Relaxed structures: Rb3SbF6

In Rb3SbF6, every Rb atom was replaced by Na, Cs or Tl. Each began in the structure of Rb3SbF6, and the atoms and the lattice relaxed within its symmetry.

Rb3SbF6 (R3), relaxed in r2SCAN+rVV10 (VASP):
{"group": "R3", "cell": {"a": 6.776, "c": 14.998}, "sites": [["F", "9b", 0.02, 0.3989, 0.0379], ["F", "9b", 0.0429, 0.7976, 0.8359], ["Rb", "3a", 0, 0, 0.2469], ["Rb", "3a", 0, 0, 0.4973], ["Rb", "3a", 0, 0, 0.999], ["Sb", "3a", 0, 0, 0.7459]]}

Na3SbF6 (R3), relaxed in PBEsol (GPAW):
{"group": "R3", "cell": {"a": 5.927, "c": 14.271}, "sites": [["F", "9b", 0.0129, 0.7452, 0.8499], ["F", "9b", 0.0466, 0.3706, 0.0345], ["Na", "3a", 0, 0, 0.2558], ["Na", "3a", 0, 0, 0.4723], ["Na", "3a", 0, 0, 0.9785], ["Sb", "3a", 0, 0, 0.7508]]}

Na3SbF6 (R3), relaxed in r2SCAN (VASP):
{"group": "R3", "cell": {"a": 5.906, "c": 13.727}, "sites": [["F", "9b", 0.0144, 0.7501, 0.8482], ["F", "9b", 0.054, 0.3691, 0.0367], ["Na", "3a", 0, 0, 0.2551], ["Na", "3a", 0, 0, 0.4765], ["Na", "3a", 0, 0, 0.9788], ["Sb", "3a", 0, 0, 0.7453]]}

Cs3SbF6 (R3), relaxed in HSE06 (VASP):
{"group": "R3", "cell": {"a": 7.152, "c": 16.436}, "sites": [["Cs", "3a", 0, 0, 0.2515], ["Cs", "3a", 0, 0, 0.4949], ["Cs", "3a", 0, 0, 0.9998], ["F", "9b", 0.004, 0.4028, 0.038], ["F", "9b", 0.0481, 0.8101, 0.8329], ["Sb", "3a", 0, 0, 0.7516]]}

Cs3SbF6 (R3), relaxed in PBEsol (GPAW):
{"group": "R3", "cell": {"a": 7.055, "c": 16.177}, "sites": [["Cs", "3a", 0, 0, 0.25], ["Cs", "3a", 0, 0, 0.4957], ["Cs", "3a", 0, 0, 0.9993], ["F", "9b", 0.0051, 0.4043, 0.0369], ["F", "9b", 0.0483, 0.8059, 0.8346], ["Sb", "3a", 0, 0, 0.7513]]}

Tl3SbF6 (R3), relaxed in PBEsol (GPAW):
{"group": "R3", "cell": {"a": 6.76, "c": 14.929}, "sites": [["F", "9b", 0.0366, 0.4105, 0.0376], ["F", "9b", 0.044, 0.7991, 0.8353], ["Sb", "3a", 0, 0, 0.7465], ["Tl", "3a", 0, 0, 0.0039], ["Tl", "3a", 0, 0, 0.2498], ["Tl", "3a", 0, 0, 0.4916]]}

Tl3SbF6 (R3), relaxed in r2SCAN (VASP):
{"group": "R3", "cell": {"a": 6.751, "c": 15.126}, "sites": [["F", "9b", 0.0383, 0.2924, 0.3736], ["F", "9b", 0.0477, 0.8028, 0.8322], ["Sb", "3a", 0, 0, 0.7452], ["Tl", "3a", 0, 0, 0.0035], ["Tl", "3a", 0, 0, 0.2509], ["Tl", "3a", 0, 0, 0.4936]]}

Tl3SbF6 (R3), relaxed in r2SCAN+rVV10 (VASP):
{"group": "R3", "cell": {"a": 6.697, "c": 14.89}, "sites": [["F", "9b", 0.0385, 0.2917, 0.3735], ["F", "9b", 0.047, 0.8013, 0.8329], ["Sb", "3a", 0, 0, 0.7438], ["Tl", "3a", 0, 0, 0.0034], ["Tl", "3a", 0, 0, 0.2483], ["Tl", "3a", 0, 0, 0.4958]]}

Cs3SbF6 (R3), held on the lattice of Rb3SbF6, relaxed in HSE06 (VASP):
{"group": "R3", "cell": {"a": 6.87, "c": 15.752}, "sites": [["Cs", "3a", 0, 0, 0.0009], ["Cs", "3a", 0, 0, 0.2464], ["Cs", "3a", 0, 0, 0.5042], ["F", "9b", 0.0159, 0.4099, 0.0389], ["F", "9b", 0.0514, 0.8075, 0.832], ["Sb", "3a", 0, 0, 0.7463]]}

Cs3SbF6 (R3), held on the lattice of Rb3SbF6, relaxed in PBEsol (GPAW):
{"group": "R3", "cell": {"a": 6.785, "c": 15.564}, "sites": [["Cs", "3a", 0, 0, 0.0007], ["Cs", "3a", 0, 0, 0.2451], ["Cs", "3a", 0, 0, 0.5052], ["F", "9b", 0.0187, 0.4121, 0.0382], ["F", "9b", 0.0514, 0.8045, 0.8331], ["Sb", "3a", 0, 0, 0.7456]]}

Cs3SbF6 (R3), held on the lattice of Rb3SbF6, relaxed in r2SCAN (VASP):
{"group": "R3", "cell": {"a": 6.82, "c": 15.223}, "sites": [["Cs", "3a", 0, 0, 0.0017], ["Cs", "3a", 0, 0, 0.2437], ["Cs", "3a", 0, 0, 0.5073], ["F", "9b", 0.0191, 0.4116, 0.0397], ["F", "9b", 0.0509, 0.8075, 0.8318], ["Sb", "3a", 0, 0, 0.7432]]}
